Crystal record: Fe3CoPt2Ni6 (Pm)

This crystal was derived from FePtNi2 (Pm; itself made from PtNi3 by substitution) by replacing 33.3% of the Pt by Co in an ordered pattern.

How was it computed?
Structure relaxed by r2SCAN in the program VASP. Relaxed separately: PBEsol (VASP) and the machine-learned potential MACE-MPA-0.

Computing times, on virtual CPUs of a shared Intel Xeon server
Method | k-points | One run
r2SCAN (VASP) | 7×9×4 | 8.6 min on 16 CPUs
PBEsol (VASP) | 7×9×4 | 3.1 min on 12 CPUs
r2SCAN+rVV10 (VASP) | 7×9×4 | 13 min on 16 CPUs
MACE-MPA-0 | n/a | under 1 s on 1 CPU
One run is the wall time to compute the 12-atom cell from scratch, at fixed geometry with those k-points, plus any analysis of its bands, orbitals and charges, which differs between methods.

r2SCAN tends to overstate a metal's moments. The spins were started parallel, and another order may lie lower.

Where are the atoms?
Monoclinic, Pm (No. 6), with a = 5.160 Å, b = 3.543 Å, c = 8.140 Å, β = 107.7°
Fe 1b (0.846, 1/2, 0.162), 1b (0.672, 1/2, 0.833), 1b (0.160, 1/2, 0.844)
Ni 1a (0.169, 0, 0.330), 1b (0.324, 1/2, 0.161), 1a (0.829, 0, 0.669), 1b (0.997, 1/2, 0.497), 1b (1/2, 1/2, 0.500), 1a (0.502, 0, 0.002)
Co 1a (0.006, 0, 0.003)
Pt 1a (0.666, 0, 0.330), 1a (0.329, 0, 0.668)

What is known of its stability?
At 0 K, MACE-MPA-0 finds no imaginary vibration in a supercell of 48 atoms. Its r2SCAN energy of mixing from FePtNi2 and FeCoNi2 in the Pm structure is +10 meV/atom.

What does the calculation predict?
Property | r2SCAN | PBEsol | MACE-MPA-0
Formation energy (eV/atom) | −0.141 | −0.086 | −0.095
Spin moment per atom (μB) | 1.31 | 1.15 | n/a
Volume per atom (Å³) | 11.81 | 11.45 | 12.10
Bulk modulus (GPa) | n/a | n/a | 198

It has no band gap in r2SCAN. Local-orbital PBEsol in the program CP2K has no result, as it didn't converge within the allowed steps.